Relaxed structures: Hf3C2

In Hf3C2, a fraction x of the Hf atoms was replaced by Nb. Every composition used one cell of 15 atoms with 9 of these sites, and the atoms and the lattice relaxed.

Hf3C2 (C2/m), relaxed in PBEsol:
{"group": "C2/m", "cell": {"a": 5.654, "b": 3.263, "c": 8.119, "beta": 103.49}, "sites": [["C", "4i", 0.1085, 0.5, 0.8264], ["Hf", "2a", 0, 0, 0], ["Hf", "4i", 0.2251, 0, 0.6765]]}

Nb3C2 (C2/m), relaxed in PBEsol:
{"group": "C2/m", "cell": {"a": 5.444, "b": 3.142, "c": 7.65, "beta": 103.88}, "sites": [["C", "4i", 0.1068, 0.5, 0.8221], ["Nb", "2a", 0, 0, 0], ["Nb", "4i", 0.2209, 0, 0.6659]]}
